Computed properties of Mg8PdAu2 (Immm)

The starting structure is a calculated one from the Alexandria database (agm005848736).

How was it computed?
The geometry is from r2SCAN (our DFT code, 500 eV cutoff) under symmetry constraints. Values from PBEsol (our DFT code) and the machine-learned potential PET-OMat-S follow a separate relaxation.

Computing times, on virtual CPUs of a shared AMD EPYC server
Method | k-points | One run
r2SCAN (our DFT code) | 8×8×8 | 2.1 min on 1 CPU
r2SCAN (VASP) | 8×8×8 | not given
PBEsol (our DFT code) | 8×8×8 | 79 s on 1 CPU
r2SCAN+SOC (our DFT code) | 8×8×8 | 81 s on 4 CPUs
v2-sregTM (VASP) | 8×8×8 | not given
HSE06 (our DFT code) | 8×8×8 | 60 s on 16 CPUs
HSEsol (our DFT code) | 8×8×8 | 80 s on 16 CPUs
PET-OMat-S | n/a | under 1 s on 1 CPU
One run is the wall time to compute the 11-atom cell from scratch, at fixed geometry with those k-points, plus any analysis of its bands, orbitals and charges, which differs between methods.

The density of states is a broadened average over interpolated bands, and can be 20% or more from the value at the Fermi level itself.

What does the calculation predict?
Formation energy (eV/atom): r2SCAN gives −0.423, PBEsol gives −0.408, PET-OMat-S gives −0.421
Volume per atom (Å³): r2SCAN gives 19.06, PBEsol gives 18.88, PET-OMat-S gives 19.44
Bulk modulus (GPa): PBEsol gives 64, PET-OMat-S gives 59
Density of states within 0.4 eV of E_F (states/eV per atom): r2SCAN gives 0.32, PBEsol gives 0.34
Shear modulus (GPa): PBEsol gives 25, PET-OMat-S gives 24
Debye temperature from elasticity (K): PBEsol gives 265, PET-OMat-S gives 264
Highest phonon at Γ (cm⁻¹): PBEsol gives 305, PET-OMat-S gives 294

It has no band gap in r2SCAN. It has none in HSE06 or HSEsol either. The force field EAM has no result, as it relaxes the parent to another structure.

What is known of its stability?
At 0 K, PBEsol finds no imaginary vibration at the zone centre.

Where are the atoms?
data_Mg8PdAu2
_symmetry_space_group_name_H-M 'Immm'
_symmetry_Int_Tables_number 71
_cell_length_a 4.476
_cell_length_b 7.46
_cell_length_c 12.556
_cell_angle_alpha 90
_cell_angle_beta 90
_cell_angle_gamma 90
loop_
_atom_site_label
_atom_site_fract_x
_atom_site_fract_y
_atom_site_fract_z
Mg1 0 0.3051 0
Mg2 0 0 0.1427
Mg3 0 0.2223 0.3433
Pd1 0.5 0 0
Au1 0 0.5 0.1909